Computed properties of V4AgGaC2 (P-6m2)

The starting structure is a calculated one from the Open Quantum Materials Database.

We optimised the atoms and lattice with plane-wave r2SCAN in our DFT code, keeping the symmetry. We then ran the hybrid HSE06 (our DFT code) on the result. For comparison we relaxed it with PBEsol (our DFT code) and the machine-learned potential MACE-MPA-0.

Computing times, on virtual CPUs of a shared AMD EPYC server
Method | k-points | One run
r2SCAN (our DFT code) | 15×15×3 | 59 s on 1 CPU
r2SCAN (VASP) | 15×15×3 | not given
PBEsol (our DFT code) | 15×15×3 | 33 s on 1 CPU
r2SCAN+D3(BJ)-ATM (our DFT code) | 15×15×3 | 2.1 min on 1 CPU
HSE06 (our DFT code) | 14×14×3 | 57 s on 8 CPUs
HSE12 (our DFT code) | 14×14×3 | 47 s on 8 CPUs
MACE-MPA-0 | n/a | under 1 s on 1 CPU
One run is the wall time to compute the 8-atom cell from scratch, at fixed geometry with those k-points, plus any analysis of its bands, orbitals and charges, which differs between methods.

The formation energy's elemental references include diamond-cubic C. HSE06 tends to make a metal's bands too wide and its moments too large, so a GGA is often nearer to measurement. The density of states is a broadened average over interpolated bands, and can be 20% or more from the value at the Fermi level itself.

data_V4AgGaC2
_symmetry_space_group_name_H-M 'P-6m2'
_symmetry_Int_Tables_number 187
_cell_length_a 2.915
_cell_length_b 2.915
_cell_length_c 13.189
_cell_angle_alpha 90
_cell_angle_beta 90
_cell_angle_gamma 120
loop_
_atom_site_label
_atom_site_fract_x
_atom_site_fract_y
_atom_site_fract_z
C1 0.3333 0.6667 0.2564
V1 0.6667 0.3333 0.3405
V2 0 0 0.176
Ga1 0 0 0.5
Ag1 0.6667 0.3333 0

At 0 K, PBEsol finds no imaginary vibration at the zone centre.

Property | r2SCAN | HSE06 | PBEsol | MACE-MPA-0
Formation energy (eV/atom) | −0.461 | n/a | −0.454 | −0.393
Volume per atom (Å³) | 12.13 | n/a | 11.89 | 12.49
Bulk modulus (GPa) | n/a | n/a | 184 | 152
Density of states at E_F (states/eV per atom) | 0.53 | 0.39 | 0.51 | n/a
Shear modulus (GPa) | n/a | n/a | 104 | 75
Debye temperature from elasticity (K) | n/a | n/a | 556 | 477
Highest phonon at Γ (cm⁻¹) | n/a | n/a | 731 | 525

It has no band gap in r2SCAN, and the states at the Fermi level are mainly V d. It has none in HSE06 or HSE12 either.